Relaxed structures: CaH2

Biaxial strain was applied to CaH2 in the (001) plane. Positive strain is tensile. The atoms and the rest of the lattice relaxed, so that the only stress is the imposed one.

CaH2 (Fm-3m), relaxed in LAK (VASP):
{"group": "Fm-3m", "cell": {"a": 5.421}, "sites": [["Ca", "4a", 0, 0, 0], ["H", "8c", 0.25, 0.25, 0.25]]}

CaH2 (Fm-3m), relaxed in mBEEF (VASP):
{"group": "Fm-3m", "cell": {"a": 5.525}, "sites": [["Ca", "4a", 0, 0, 0], ["H", "8c", 0.25, 0.25, 0.25]]}

CaH2 (Fm-3m), relaxed in r2SCAN0 (VASP):
{"group": "Fm-3m", "cell": {"a": 5.42}, "sites": [["Ca", "4a", 0, 0, 0], ["H", "8c", 0.25, 0.25, 0.25]]}

CaH2 (Fm-3m), relaxed in BLYP+D3 (SIESTA):
{"group": "Fm-3m", "cell": {"a": 5.404}, "sites": [["Ca", "4a", 0, 0, 0], ["H", "8c", 0.25, 0.25, 0.25]]}

CaH2 (Fm-3m), -1% biaxial strain in the (001) plane, relaxed in HSE06 (VASP):
{"group": "I4/mmm", "cell": {"a": 3.798, "c": 5.447}, "sites": [["Ca", "2a", 0, 0, 0], ["H", "4d", 0, 0.5, 0.25]]}

CaH2 (Fm-3m), -1% biaxial strain in the (001) plane, relaxed in PBEsol (VASP):
{"group": "I4/mmm", "cell": {"a": 3.757, "c": 5.394}, "sites": [["Ca", "2a", 0, 0, 0], ["H", "4d", 0, 0.5, 0.25]]}

CaH2 (Fm-3m), -1% biaxial strain in the (001) plane, relaxed in r2SCAN (VASP):
{"group": "I4/mmm", "cell": {"a": 3.795, "c": 5.442}, "sites": [["Ca", "2a", 0, 0, 0], ["H", "4d", 0, 0.5, 0.25]]}

CaH2 (Fm-3m), -1% biaxial strain in the (001) plane, relaxed in LDA (GPAW):
{"group": "I4/mmm", "cell": {"a": 3.714, "c": 5.334}, "sites": [["Ca", "2a", 0, 0, 0], ["H", "4d", 0, 0.5, 0.25]]}

CaH2 (Fm-3m), -1% biaxial strain in the (001) plane, relaxed in LAK (VASP):
{"group": "I4/mmm", "cell": {"a": 3.795, "c": 5.442}, "sites": [["Ca", "2a", 0, 0, 0], ["H", "4d", 0, 0.5, 0.25]]}

CaH2 (Fm-3m), -1% biaxial strain in the (001) plane, relaxed in mBEEF (VASP):
{"group": "I4/mmm", "cell": {"a": 3.868, "c": 5.538}, "sites": [["Ca", "2a", 0, 0, 0], ["H", "4d", 0, 0.5, 0.25]]}

CaH2 (Fm-3m), -1% biaxial strain in the (001) plane, relaxed in r2SCAN0 (VASP):
{"group": "I4/mmm", "cell": {"a": 3.794, "c": 5.44}, "sites": [["Ca", "2a", 0, 0, 0], ["H", "4d", 0, 0.5, 0.25]]}

CaH2 (Fm-3m), -1% biaxial strain in the (001) plane, relaxed in BLYP+D3 (SIESTA):
{"group": "I4/mmm", "cell": {"a": 3.783, "c": 5.42}, "sites": [["Ca", "2a", 0, 0, 0], ["H", "4d", 0, 0.5, 0.25]]}

CaH2 (Fm-3m), -0.5% biaxial strain in the (001) plane, relaxed in HSE06 (VASP):
{"group": "I4/mmm", "cell": {"a": 3.818, "c": 5.436}, "sites": [["Ca", "2a", 0, 0, 0], ["H", "4d", 0, 0.5, 0.25]]}

CaH2 (Fm-3m), -0.5% biaxial strain in the (001) plane, relaxed in PBEsol (VASP):
{"group": "I4/mmm", "cell": {"a": 3.776, "c": 5.381}, "sites": [["Ca", "2a", 0, 0, 0], ["H", "4d", 0, 0.5, 0.25]]}

CaH2 (Fm-3m), -0.5% biaxial strain in the (001) plane, relaxed in r2SCAN (VASP):
{"group": "I4/mmm", "cell": {"a": 3.814, "c": 5.431}, "sites": [["Ca", "2a", 0, 0, 0], ["H", "4d", 0, 0.5, 0.25]]}

CaH2 (Fm-3m), -0.5% biaxial strain in the (001) plane, relaxed in LDA (GPAW):
{"group": "I4/mmm", "cell": {"a": 3.733, "c": 5.319}, "sites": [["Ca", "2a", 0, 0, 0], ["H", "4d", 0, 0.5, 0.25]]}

CaH2 (Fm-3m), -0.5% biaxial strain in the (001) plane, relaxed in LAK (VASP):
{"group": "I4/mmm", "cell": {"a": 3.814, "c": 5.431}, "sites": [["Ca", "2a", 0, 0, 0], ["H", "4d", 0, 0.5, 0.25]]}

CaH2 (Fm-3m), -0.5% biaxial strain in the (001) plane, relaxed in mBEEF (VASP):
{"group": "I4/mmm", "cell": {"a": 3.887, "c": 5.531}, "sites": [["Ca", "2a", 0, 0, 0], ["H", "4d", 0, 0.5, 0.25]]}

CaH2 (Fm-3m), -0.5% biaxial strain in the (001) plane, relaxed in r2SCAN0 (VASP):
{"group": "I4/mmm", "cell": {"a": 3.813, "c": 5.43}, "sites": [["Ca", "2a", 0, 0, 0], ["H", "4d", 0, 0.5, 0.25]]}

CaH2 (Fm-3m), -0.5% biaxial strain in the (001) plane, relaxed in BLYP+D3 (SIESTA):
{"group": "I4/mmm", "cell": {"a": 3.802, "c": 5.412}, "sites": [["Ca", "2a", 0, 0, 0], ["H", "4d", 0, 0.5, 0.25]]}

CaH2 (Fm-3m), +0.5% biaxial strain in the (001) plane, relaxed in HSE06 (VASP):
{"group": "I4/mmm", "cell": {"a": 3.856, "c": 5.416}, "sites": [["Ca", "2a", 0, 0, 0], ["H", "4d", 0, 0.5, 0.25]]}

CaH2 (Fm-3m), +0.5% biaxial strain in the (001) plane, relaxed in PBEsol (VASP):
{"group": "I4/mmm", "cell": {"a": 3.814, "c": 5.355}, "sites": [["Ca", "2a", 0, 0, 0], ["H", "4d", 0, 0.5, 0.25]]}

CaH2 (Fm-3m), +0.5% biaxial strain in the (001) plane, relaxed in r2SCAN (VASP):
{"group": "I4/mmm", "cell": {"a": 3.852, "c": 5.411}, "sites": [["Ca", "2a", 0, 0, 0], ["H", "4d", 0, 0.5, 0.25]]}

CaH2 (Fm-3m), +0.5% biaxial strain in the (001) plane, relaxed in LDA (GPAW):
{"group": "I4/mmm", "cell": {"a": 3.771, "c": 5.292}, "sites": [["Ca", "2a", 0, 0, 0], ["H", "4d", 0, 0.5, 0.25]]}

CaH2 (Fm-3m), +0.5% biaxial strain in the (001) plane, relaxed in LAK (VASP):
{"group": "I4/mmm", "cell": {"a": 3.852, "c": 5.412}, "sites": [["Ca", "2a", 0, 0, 0], ["H", "4d", 0, 0.5, 0.25]]}

CaH2 (Fm-3m), +0.5% biaxial strain in the (001) plane, relaxed in mBEEF (VASP):
{"group": "I4/mmm", "cell": {"a": 3.926, "c": 5.518}, "sites": [["Ca", "2a", 0, 0, 0], ["H", "4d", 0, 0.5, 0.25]]}

CaH2 (Fm-3m), +0.5% biaxial strain in the (001) plane, relaxed in r2SCAN0 (VASP):
{"group": "I4/mmm", "cell": {"a": 3.852, "c": 5.411}, "sites": [["Ca", "2a", 0, 0, 0], ["H", "4d", 0, 0.5, 0.25]]}

CaH2 (Fm-3m), +0.5% biaxial strain in the (001) plane, relaxed in BLYP+D3 (SIESTA):
{"group": "I4/mmm", "cell": {"a": 3.84, "c": 5.396}, "sites": [["Ca", "2a", 0, 0, 0], ["H", "4d", 0, 0.5, 0.25]]}

CaH2 (Fm-3m), +1% biaxial strain in the (001) plane, relaxed in HSE06 (VASP):
{"group": "I4/mmm", "cell": {"a": 3.875, "c": 5.406}, "sites": [["Ca", "2a", 0, 0, 0], ["H", "4d", 0, 0.5, 0.25]]}

CaH2 (Fm-3m), +1% biaxial strain in the (001) plane, relaxed in PBEsol (VASP):
{"group": "I4/mmm", "cell": {"a": 3.833, "c": 5.343}, "sites": [["Ca", "2a", 0, 0, 0], ["H", "4d", 0, 0.5, 0.25]]}

CaH2 (Fm-3m), +1% biaxial strain in the (001) plane, relaxed in r2SCAN (VASP):
{"group": "I4/mmm", "cell": {"a": 3.871, "c": 5.401}, "sites": [["Ca", "2a", 0, 0, 0], ["H", "4d", 0, 0.5, 0.25]]}

CaH2 (Fm-3m), +1% biaxial strain in the (001) plane, relaxed in LDA (GPAW):
{"group": "I4/mmm", "cell": {"a": 3.789, "c": 5.279}, "sites": [["Ca", "2a", 0, 0, 0], ["H", "4d", 0, 0.5, 0.25]]}

CaH2 (Fm-3m), +1% biaxial strain in the (001) plane, relaxed in LAK (VASP):
{"group": "I4/mmm", "cell": {"a": 3.872, "c": 5.402}, "sites": [["Ca", "2a", 0, 0, 0], ["H", "4d", 0, 0.5, 0.25]]}

CaH2 (Fm-3m), +1% biaxial strain in the (001) plane, relaxed in r2SCAN0 (VASP):
{"group": "I4/mmm", "cell": {"a": 3.871, "c": 5.402}, "sites": [["Ca", "2a", 0, 0, 0], ["H", "4d", 0, 0.5, 0.25]]}

CaH2 (Fm-3m), +1% biaxial strain in the (001) plane, other dimensions held, relaxed in HSE06 (VASP):
{"group": "I4/mmm", "cell": {"a": 3.875, "c": 5.426}, "sites": [["Ca", "2a", 0, 0, 0], ["H", "4d", 0, 0.5, 0.25]]}

CaH2 (Fm-3m), +1% biaxial strain in the (001) plane, other dimensions held, relaxed in PBEsol (VASP):
{"group": "I4/mmm", "cell": {"a": 3.833, "c": 5.367}, "sites": [["Ca", "2a", 0, 0, 0], ["H", "4d", 0, 0.5, 0.25]]}

CaH2 (Fm-3m), +1% biaxial strain in the (001) plane, other dimensions held, relaxed in r2SCAN (VASP):
{"group": "I4/mmm", "cell": {"a": 3.871, "c": 5.421}, "sites": [["Ca", "2a", 0, 0, 0], ["H", "4d", 0, 0.5, 0.25]]}

CaH2 (Fm-3m), +1% biaxial strain in the (001) plane, other dimensions held, relaxed in LDA (GPAW):
{"group": "I4/mmm", "cell": {"a": 3.789, "c": 5.306}, "sites": [["Ca", "2a", 0, 0, 0], ["H", "4d", 0, 0.5, 0.25]]}

CaH2 (Fm-3m), +1% biaxial strain in the (001) plane, other dimensions held, relaxed in LAK (VASP):
{"group": "I4/mmm", "cell": {"a": 3.872, "c": 5.421}, "sites": [["Ca", "2a", 0, 0, 0], ["H", "4d", 0, 0.5, 0.25]]}

CaH2 (Fm-3m), +1% biaxial strain in the (001) plane, other dimensions held, relaxed in mBEEF (VASP):
{"group": "I4/mmm", "cell": {"a": 3.946, "c": 5.525}, "sites": [["Ca", "2a", 0, 0, 0], ["H", "4d", 0, 0.5, 0.25]]}

CaH2 (Fm-3m), +1% biaxial strain in the (001) plane, other dimensions held, relaxed in r2SCAN0 (VASP):
{"group": "I4/mmm", "cell": {"a": 3.871, "c": 5.42}, "sites": [["Ca", "2a", 0, 0, 0], ["H", "4d", 0, 0.5, 0.25]]}

CaH2 (Fm-3m), +1% biaxial strain in the (001) plane, other dimensions held, relaxed in BLYP+D3 (SIESTA):
{"group": "I4/mmm", "cell": {"a": 3.859, "c": 5.404}, "sites": [["Ca", "2a", 0, 0, 0], ["H", "4d", 0, 0.5, 0.25]]}
